Relaxed structures: V2OF4

In V2OF4, a fraction x of the F atoms was replaced by H. Every composition used one cell of 14 atoms with 8 of these sites, and the atoms and the lattice relaxed.

V2OF4 (C2/c), spin-polarized, relaxed in PBEsol:
{"group": "C2/c", "cell": {"a": 12.561, "b": 4.828, "c": 5.5, "beta": 104.02}, "sites": [["F", "8f", 0.1159, 0.4108, 0.9541], ["F", "8f", 0.2002, 0.085, 0.6304], ["O", "4e", 0, 0.1496, 0.25], ["V", "8f", 0.1364, 0.2463, 0.2839]]}

V2OF4 (C2/c), spin-polarized, relaxed in r2SCAN+rVV10:
{"group": "C2/c", "cell": {"a": 12.594, "b": 4.786, "c": 5.492, "beta": 104.65}, "sites": [["F", "8f", 0.1129, 0.4087, 0.9468], ["F", "8f", 0.2024, 0.0866, 0.6321], ["O", "4e", 0, 0.1385, 0.25], ["V", "8f", 0.1356, 0.2428, 0.2799]]}

V2OF4 (C2/c), spin-polarized, relaxed in HISS:
{"group": "C2/c", "cell": {"a": 12.547, "b": 4.829, "c": 5.581, "beta": 104.15}, "sites": [["F", "8f", 0.1135, 0.4245, 0.9569], ["F", "8f", 0.202, 0.0747, 0.6277], ["O", "4e", 0, 0.122, 0.25], ["V", "8f", 0.135, 0.2443, 0.2797]]}

V4O2HF7 (P1), spin-polarized, relaxed in PBEsol:
14
Lattice="6.2866 -2.3969 0.0285 6.2901 2.4062 0.0756 -1.3102 0.0511 5.2713" pbc="T T T"
F 4.779 -0.459 0.286
F 2.348 0.411 0.71
V 4.271 1.207 1.176
O 5.952 1.619 1.414
V 7.615 1.179 1.624
F 9.55 0.418 2.034
H 7.142 -0.313 2.517
F 4.098 0.489 2.952
F 1.698 -0.346 3.331
V 3.652 -1.183 3.791
O 5.337 -1.599 3.911
V 6.998 -1.118 4.131
F 8.923 -0.363 4.634
F 6.502 0.481 5.117

V4O2HF7 (P1), spin-polarized, relaxed in HISS:
14
Lattice="6.3005 -2.4404 0.0195 6.277 2.379 0.0476 -1.3264 0.0371 5.3364" pbc="T T T"
F 4.799 -0.404 0.254
F 2.36 0.368 0.696
V 4.262 1.213 1.179
O 5.941 1.729 1.407
V 7.58 1.125 1.599
F 9.521 0.324 2.04
H 7.052 -0.333 2.553
F 4.146 0.404 2.946
F 1.725 -0.345 3.336
V 3.662 -1.219 3.847
O 5.327 -1.779 3.962
V 6.983 -1.205 4.137
F 8.896 -0.393 4.671
F 6.502 0.346 5.196

V2OH2F2 (C2/c), spin-polarized, relaxed in PBEsol:
{"group": "C2/c", "cell": {"a": 12.617, "b": 4.728, "c": 5.112, "beta": 101.03}, "sites": [["F", "8f", 0.2014, 0.0763, 0.1352], ["H", "8f", 0.1192, 0.405, 0.4557], ["O", "4e", 0, 0.212, 0.75], ["V", "8f", 0.1377, 0.2793, 0.7884]]}

V2OH2F2 (C2/c), spin-polarized, relaxed in r2SCAN+rVV10:
{"group": "C2/c", "cell": {"a": 12.672, "b": 4.707, "c": 5.141, "beta": 101.8}, "sites": [["F", "8f", 0.2029, 0.0775, 0.6361], ["H", "8f", 0.1168, 0.41, 0.955], ["O", "4e", 0, 0.1938, 0.25], ["V", "8f", 0.1368, 0.2741, 0.2844]]}

V2OH2F2 (C2/c), spin-polarized, relaxed in HISS:
{"group": "C2/c", "cell": {"a": 12.597, "b": 4.742, "c": 5.253, "beta": 102.77}, "sites": [["F", "8f", 0.2038, 0.0635, 0.6262], ["H", "8f", 0.1148, 0.4266, 0.9571], ["O", "4e", 0, 0.1704, 0.25], ["V", "8f", 0.1364, 0.2723, 0.2754]]}

V4O2H7F (P1), spin-polarized, relaxed in PBEsol:
14
Lattice="6.2029 -2.2671 0.1314 6.1341 2.0953 0.1801 -1.1917 0.0706 4.8693" pbc="T T T"
H 4.54 -0.606 0.448
H 2.381 0.316 0.66
V 4.167 0.974 1.067
O 5.86 1.268 1.351
V 7.553 0.997 1.642
F 9.408 0.24 2.046
H 7.189 -0.593 2.358
H 3.923 0.445 2.745
H 1.754 -0.289 3.123
V 3.534 -0.994 3.646
O 5.246 -1.296 3.861
V 6.974 -1.122 4.036
H 8.772 -0.481 4.419
H 6.717 0.432 4.864

V4O2H7F (P1), spin-polarized, relaxed in HISS:
14
Lattice="6.2377 -2.3759 0.1436 6.154 2.1573 0.1731 -1.1982 0.0548 4.9894" pbc="T T T"
H 4.468 -0.449 0.276
H 2.373 0.305 0.691
V 4.174 1.043 1.131
O 5.875 1.396 1.395
V 7.557 0.967 1.657
F 9.437 0.223 2.093
H 7.164 -0.516 2.537
H 4.086 0.356 2.774
H 1.763 -0.353 3.176
V 3.633 -1.072 3.682
O 5.307 -1.533 3.921
V 7.034 -1.234 4.154
H 8.861 -0.495 4.578
H 6.623 0.217 5.076

V2OH4 (C2/m), relaxed in PBEsol:
{"group": "C2/m", "cell": {"a": 5.287, "b": 3.049, "c": 6.188, "beta": 106.45}, "sites": [["H", "4i", 0.0845, 0, 0.7532], ["H", "4i", 0.2059, 0.5, 0.6168], ["O", "2b", 0, 0.5, 0], ["V", "4i", 0.0982, 0.5, 0.2956]]}

V2OH4 (C2/m), relaxed in r2SCAN+rVV10:
{"group": "C2/m", "cell": {"a": 5.303, "b": 3.059, "c": 6.223, "beta": 106.42}, "sites": [["H", "4i", 0.0828, 0, 0.7483], ["H", "4i", 0.2054, 0.5, 0.6154], ["O", "2b", 0, 0.5, 0], ["V", "4i", 0.0977, 0.5, 0.2941]]}
